Crystal record: Ni4TiAl3 (Im-3m)

This crystal was derived from NiAl (Pm-3m) by replacing 25% of the Al by Sn in an ordered pattern, then replacing Sn by Ti.

The geometry is from PBEsol (VASP, 450 eV cutoff) under symmetry constraints. Values from the machine-learned potential PET-OMat-S follow a separate relaxation.

Computing times, on virtual CPUs of a shared Intel Xeon server
Method | k-points | One run
PBEsol (VASP) | 9×9×9 | 51 s on 1 CPU
PET-OMat-S | n/a | under 1 s on 1 CPU
One run is the wall time to compute the 8-atom cell from scratch, at fixed geometry with those k-points, plus any analysis of its bands, orbitals and charges, which differs between methods.

The properties listed below are for a state with no moment on Ni. The density of states is a broadened average over interpolated bands, and can be 20% or more from the value at the Fermi level itself.

The crystal is cubic, Im-3m (No. 229), with a = 5.785 Å. Its sites are Ti 2a (0, 0, 0); Al 6b (0, 0, 1/2); Ni 8c (1/4, 1/4, 1/4).

Property | PBEsol | PET-OMat-S
Formation energy (eV/atom) | −0.604 | −0.573
Volume per atom (Å³) | 12.10 | 12.44
Bulk modulus (GPa) | 175 | 156
Density of states at E_F (states/eV per atom) | 0.60 | n/a
Shear modulus (GPa) | 78 | 62
Debye temperature from elasticity (K) | 514 | 460
Highest phonon at Γ (cm⁻¹) | 353 | 336

It has no band gap in PBEsol, and the states at the Fermi level are mainly Ni d and Ti d.

At 0 K, PBEsol finds no imaginary vibration at the zone centre.